Relaxed structures: Ag5SbS4

In Ag5SbS4, one Sb atom in 4 was replaced by P or Ti. All runs used one cell of 40 atoms, in which the atoms and the lattice relaxed.

Ag5SbS4 (Cmc21), relaxed in HSE06:
{"group": "Cmc2_1", "cell": {"a": 7.777, "b": 12.533, "c": 8.998}, "sites": [["Ag", "4a", 0, 0.1391, 0.4923], ["Ag", "8b", 0.1911, 0.3824, 0.6594], ["Ag", "8b", 0.1944, 0.0675, 0.8475], ["S", "4a", 0, 0.0185, 0.158], ["S", "4a", 0, 0.4815, 0.4705], ["S", "8b", 0.2315, 0.2708, 0.8914], ["Sb", "4a", 0, 0.3302, 0.0525]]}

P substituting for Sb in Ag5SbS4 (Cmc21), 1 in 4, relaxed in HSE06:
40
Lattice="7.7127 0 0 -3.8564 -6.1662 -9.0496 3.8564 6.2523 -9.1099" pbc="T T T"
S 7.713 0.326 -16.731
Ag 1.52 -0.761 -15.057
Ag 6.192 -0.761 -15.057
S 3.856 -0.184 -13.919
Ag 7.713 1.722 -13.673
Sb 3.856 2.159 -13.14
Ag 2.384 -1.454 -12.218
Ag 5.329 -1.454 -12.218
S 0 -0.234 -12.168
Ag 1.507 0.863 -10.474
Ag 6.206 0.863 -10.474
S 5.921 3.397 -10.088
S 9.505 3.397 -10.088
S 2.219 -2.679 -9.993
S 5.494 -2.679 -9.993
S 3.856 0.13 -9.364
S 0 -5.877 -9.314
Ag 0 -1.734 -9.132
Ag 3.856 4.502 -9.134
P 3.856 -1.972 -8.833
Sb 7.713 4.162 -8.641
Ag -1.487 -4.632 -7.598
Ag 1.487 -4.632 -7.598
S 7.713 0.243 -7.623
Ag 2.388 1.414 -7.648
Ag 5.325 1.414 -7.648
Ag 1.511 -0.821 -5.91
Ag 6.201 -0.821 -5.91
S 2.073 2.861 -5.572
S 5.639 2.861 -5.572
S -1.803 -3.339 -5.461
S 1.803 -3.339 -5.461
S 3.856 -0.213 -4.774
Ag 7.713 1.757 -4.617
Sb 3.856 2.154 -4.09
Ag 2.361 -1.429 -3.062
Ag 5.352 -1.429 -3.062
S 0 -0.151 -3.057
Ag 1.5 0.879 -1.322
Ag 6.213 0.879 -1.322

P substituting for Sb in Ag5SbS4 (Cmc21), 1 in 4, relaxed in PBEsol:
40
Lattice="7.6224 0 0 -3.8112 -6.0113 -8.5605 3.8112 6.0751 -8.6043" pbc="T T T"
S 7.622 0.425 -15.97
Ag 1.503 -0.665 -14.325
Ag 6.119 -0.665 -14.325
S 3.811 -0.152 -13.207
Ag 7.622 1.659 -12.93
Sb 3.811 2.145 -12.258
Ag 2.406 -1.502 -11.575
Ag 5.216 -1.502 -11.575
S 0 -0.389 -11.612
Ag 1.474 0.753 -9.973
Ag 6.148 0.753 -9.973
S 5.835 3.219 -9.488
S 9.41 3.219 -9.488
S 2.171 -2.695 -9.389
S 5.452 -2.695 -9.389
S 0 -5.773 -8.855
S 3.811 0.097 -8.876
Ag 0 -1.848 -8.429
Ag 3.811 4.182 -8.393
P 3.811 -1.963 -8.203
Sb 7.622 3.983 -7.97
S 7.622 0.377 -7.354
Ag 2.409 1.49 -7.263
Ag 5.213 1.49 -7.263
Ag -1.411 -4.407 -7.237
Ag 1.411 -4.407 -7.237
Ag 1.469 -0.698 -5.646
Ag 6.153 -0.698 -5.646
S 2.04 2.861 -5.21
S 5.582 2.861 -5.21
S -1.806 -3.17 -5.139
S 1.806 -3.17 -5.139
S 3.811 -0.177 -4.568
Ag 7.622 1.774 -4.294
Sb 3.811 2.127 -3.663
S 0 -0.29 -3.003
Ag 2.393 -1.473 -2.921
Ag 5.23 -1.473 -2.921
Ag 1.483 0.767 -1.323
Ag 6.139 0.767 -1.323

P substituting for Sb in Ag5SbS4 (Cmc21), 1 in 4, relaxed in r2SCAN:
40
Lattice="7.728 0 0 -3.864 -6.1231 -8.832 3.864 6.1713 -8.8655" pbc="T T T"
S 7.728 0.383 -16.393
Ag 1.516 -0.677 -14.71
Ag 6.212 -0.677 -14.71
S 3.864 -0.174 -13.591
Ag 7.728 1.694 -13.314
Sb 3.864 2.15 -12.734
Ag 2.432 -1.515 -11.913
Ag 5.296 -1.515 -11.913
S 0 -0.348 -11.932
Ag 1.485 0.742 -10.22
Ag 6.243 0.742 -10.22
S 5.929 3.282 -9.784
S 9.527 3.282 -9.784
S 2.222 -2.743 -9.695
S 5.506 -2.743 -9.695
S 0 -5.873 -9.122
S 3.864 0.078 -9.135
Ag 0 -1.852 -8.781
Ag 3.864 4.383 -8.816
P 3.864 -2.007 -8.53
Sb 7.728 4.066 -8.319
Ag -1.439 -4.508 -7.458
Ag 1.439 -4.508 -7.458
S 7.728 0.314 -7.538
Ag 2.437 1.461 -7.468
Ag 5.291 1.461 -7.468
Ag 1.491 -0.726 -5.792
Ag 6.237 -0.726 -5.792
S 2.079 2.889 -5.393
S 5.649 2.889 -5.393
S -1.813 -3.252 -5.314
S 1.813 -3.252 -5.314
S 3.864 -0.188 -4.691
Ag 7.728 1.783 -4.463
Sb 3.864 2.151 -3.894
S 0 -0.251 -3.073
Ag 2.42 -1.486 -3.003
Ag 5.308 -1.486 -3.003
Ag 1.486 0.753 -1.317
Ag 6.242 0.753 -1.317

Ti substituting for Sb in Ag5SbS4 (Cmc21), 1 in 4, spin-polarized, relaxed in HSE06:
40
Lattice="7.7073 0 0 -3.8536 -6.3836 -9.1125 3.8536 6.2591 -9.0267" pbc="T T T"
S 7.707 0.053 -16.699
Ag 1.536 -0.908 -14.98
Ag 6.171 -0.908 -14.98
S 3.854 -0.311 -13.843
Ag 7.707 1.68 -13.631
Sb 3.854 2.074 -13.165
Ag 2.32 -1.573 -12.15
Ag 5.387 -1.573 -12.15
S 0 -0.211 -12.06
Ag 1.6 0.731 -10.347
Ag 6.108 0.731 -10.347
S 1.966 -3.102 -10.101
S 5.742 -3.102 -10.101
S 5.92 3.347 -10.033
S 9.494 3.347 -10.033
Ti 3.854 -1.968 -9.591
S 0 -6.169 -9.34
Ag 0 -1.807 -9.117
S 3.854 0.269 -9.065
Ag 3.854 4.479 -9.09
Sb 7.707 4.092 -8.575
Ag -1.53 -4.834 -7.706
Ag 1.53 -4.834 -7.706
S 7.707 0.16 -7.636
Ag 2.282 1.536 -7.483
Ag 5.425 1.536 -7.483
Ag 1.526 -0.913 -5.94
Ag 6.182 -0.913 -5.94
S -1.8 -3.462 -5.593
S 1.8 -3.462 -5.593
S 2.059 2.912 -5.393
S 5.648 2.912 -5.393
S 3.854 -0.276 -4.812
Ag 7.707 1.722 -4.524
Sb 3.854 2.062 -3.985
Ag 2.385 -1.558 -3.119
Ag 5.322 -1.558 -3.119
S 0 -0.274 -3.093
Ag 1.547 0.723 -1.398
Ag 6.16 0.723 -1.398

Ti substituting for Sb in Ag5SbS4 (Cmc21), 1 in 4, spin-polarized, relaxed in PBEsol:
40
Lattice="7.5282 0 0 -3.7641 -6.1946 -8.86 3.7641 6.0199 -8.7385" pbc="T T T"
S 7.528 0.05 -16.322
Ag 1.484 -0.698 -14.515
Ag 6.044 -0.698 -14.515
S 3.764 -0.222 -13.501
Ag 7.528 1.686 -13.166
Sb 3.764 2.135 -12.684
Ag 2.333 -1.635 -11.862
Ag 5.195 -1.635 -11.862
S 0 -0.24 -11.698
Ag 1.715 0.415 -10
Ag 5.813 0.415 -10
S -1.883 -3.169 -9.835
S 1.883 -3.169 -9.835
S 5.753 3.029 -9.738
S 9.304 3.029 -9.738
Ti 3.764 -2.01 -9.403
Ag 0 -1.876 -8.774
Ag 3.764 4.166 -8.739
S 3.764 0.074 -8.537
Sb 7.528 3.738 -8.187
Ag -1.455 -4.56 -7.537
Ag 1.455 -4.56 -7.537
S 7.528 0.22 -7.515
Ag 2.293 1.68 -7.28
Ag 5.235 1.68 -7.28
Ag 1.521 -0.677 -5.789
Ag 6.007 -0.677 -5.789
S -1.795 -3.206 -5.476
S 1.795 -3.206 -5.476
S 1.987 2.939 -5.18
S 5.541 2.939 -5.18
S 3.764 -0.221 -4.636
Ag 7.528 1.623 -4.454
Sb 3.764 2.084 -3.691
Ag 2.36 -1.665 -3.078
Ag 5.168 -1.665 -3.078
S 0 -0.359 -3.063
Ag 1.547 0.486 -1.352
Ag 5.981 0.486 -1.352
S 3.764 0.117 -0.181

Ti substituting for Sb in Ag5SbS4 (Cmc21), 1 in 4, spin-polarized, relaxed in r2SCAN:
40
Lattice="7.6914 0 0 -3.8457 -6.3158 -8.9563 3.8457 6.1738 -8.8587" pbc="T T T"
S 7.691 0.087 -16.494
Ag 1.512 -0.761 -14.707
Ag 6.18 -0.761 -14.707
S 3.846 -0.253 -13.648
Ag 7.691 1.702 -13.365
Sb 3.846 2.113 -12.878
Ag 2.379 -1.645 -11.972
Ag 5.313 -1.645 -11.972
S 0 -0.264 -11.895
Ag 1.66 0.529 -10.172
Ag 6.032 0.529 -10.172
S 1.947 -3.157 -9.895
S 5.745 -3.157 -9.895
S 5.904 3.191 -9.833
S 9.478 3.191 -9.833
Ti 3.846 -2.006 -9.464
Ag 0 -1.837 -8.888
Ag 3.846 4.321 -8.868
S 3.846 0.178 -8.805
Sb 7.691 3.947 -8.348
Ag -1.479 -4.704 -7.589
Ag 1.479 -4.704 -7.589
S 7.691 0.259 -7.583
Ag 2.344 1.653 -7.366
Ag 5.347 1.653 -7.366
Ag 1.515 -0.748 -5.856
Ag 6.176 -0.748 -5.856
S -1.805 -3.323 -5.493
S 1.805 -3.323 -5.493
S 2.051 2.957 -5.245
S 5.641 2.957 -5.245
S 3.846 -0.237 -4.734
Ag 7.691 1.683 -4.462
Sb 3.846 2.073 -3.822
Ag 2.419 -1.634 -3.089
Ag 5.272 -1.634 -3.089
S 0 -0.353 -3.096
Ag 1.543 0.576 -1.372
Ag 6.148 0.576 -1.372
S 3.846 0.152 -0.22
